MgHgZn2O4 (Pm)

This crystal was derived from CdZnO2 (Pmc21; itself made from ZnO by substitution) by making a 1 + 1 superlattice of Cd and Mg (001) planes (on the ordered crystal's own axes), then replacing Cd by Hg.

Method
Structure relaxed by PBEsol in the program VASP. Also run on that structure: r2SCAN (VASP). Relaxed separately: the machine-learned potential MACE-MPA-0.

Computing times, on virtual CPUs of a shared server
Method | k-points | One run
PBEsol (VASP) | 7×11×6 | 3.7 min on 2 CPUs
r2SCAN (VASP) | 7×11×6 | 8 min on 4 CPUs
MACE-MPA-0 | n/a | under 1 s on 1 CPU
One run is the wall time to compute the 8-atom cell from scratch, at fixed geometry with those k-points, plus any analysis of its bands, orbitals and charges, which differs between methods.

Spin-orbit coupling is left out of the properties listed below, though the crystal holds Hg.

Properties
Method | Band gap (eV) | Formation energy (eV/atom) | Volume per atom (Å³) | Bulk modulus (GPa)
PBEsol | 0.00 | −1.453 | 13.12 | n/a
MACE-MPA-0 | n/a | −1.526 | 13.70 | 102
r2SCAN | 0.35 | n/a | n/a | n/a

It has no band gap in PBEsol.

Stability
At 0 K, MACE-MPA-0 finds no imaginary vibration in a supercell of 16 atoms.

Structure
The crystal is monoclinic (Pm). Its primitive cell in extended XYZ format, in Å:
8
Lattice="0 -0.0402 5.4252 3.2938 0 0 0 5.8721 -0.0437" pbc="T T T"
O 1.647 1 0.689
O 0 1.744 3.438
O 0 3.896 0.382
O 1.647 5.092 3.466
Zn 1.647 0.959 2.667
Zn 1.647 4.971 -0.012
Mg 0 1.914 -0.006
Hg 0 3.812 2.65

Mg has 4 O at 1.99 to 2.02 Å; Zn has 4 O at 1.93 to 2.01 Å; Hg has 4 O at 2.21 to 2.27 Å.